Pb3Ge (C2/m)

This crystal was modelled from Sn3Ge (C2/m; itself made from Sn by substitution) by replacing Sn by Pb.

How was it computed?
PBEsol: plane-wave DFT (GPAW), gave the structure
SevenNet-0: machine-learned potential, relaxed for itself
PBE: plane-wave DFT (VASP), relaxed for itself

Computing times, on virtual CPUs of a shared server
Method | k-points | One run
PBEsol (GPAW) | 5×5×13 | 3.3 min on 8 CPUs
PBE (VASP) | 5×5×13 | not given
r2SCAN (VASP) | 5×5×13 | not given
SevenNet-0 | n/a | under 1 s on 1 CPU
One run is the wall time to compute the 8-atom cell from scratch, at fixed geometry with those k-points, plus any analysis of its bands, orbitals and charges, which differs between methods.

An atom moved by 1.2 Å as the cell relaxed, so its bonds may not be those that it was built with. A machine-learned potential finds that this structure, once disturbed, distorts and gains at least 7 meV per atom. The relaxed crystal lies within 0.1 Å of the higher symmetry Cmcm. In a test of crystals so near a higher symmetry, about one in twenty had stopped over 1 meV per atom short of its minimum. The density of states is a broadened average over interpolated bands, and can be 20% or more from the value at the Fermi level itself.

What does the calculation predict?
Method | Formation energy (eV/atom) | Volume per atom (Å³) | Density of states at E_F (states/eV per atom) | Highest phonon at Γ (cm⁻¹)
PBEsol | 0.105 | 27.21 | 0.54 | n/a
SevenNet-0 | 0.090 | 29.35 | n/a | 141
PBE | 0.115 | 29.05 | 0.56 | n/a

It has no band gap in PBEsol, and the states at the Fermi level are mainly Pb p.

What is known of its stability?
At 0 K, local-orbital LDA in the program CP2K finds no imaginary vibration at the zone centre, though SevenNet-0 finds a vibration that is very soft or unstable. In PBEsol it is unstable against its elements.

Where are the atoms?
The crystal is monoclinic (C2/m). Its primitive cell in extended XYZ format, in Å:
8
Lattice="5.5728 -5.4863 -0.0034 5.5728 5.4863 -0.0034 -0.0077 0 3.5592" pbc="T T T"
Ge 4.497 0 2.662
Ge 6.641 0 0.89
Pb 4.173 -2.532 0.883
Pb 6.965 2.532 2.669
Pb 6.965 -2.532 2.669
Pb 1.631 0 0.896
Pb 9.507 0 2.656
Pb 4.173 2.532 0.883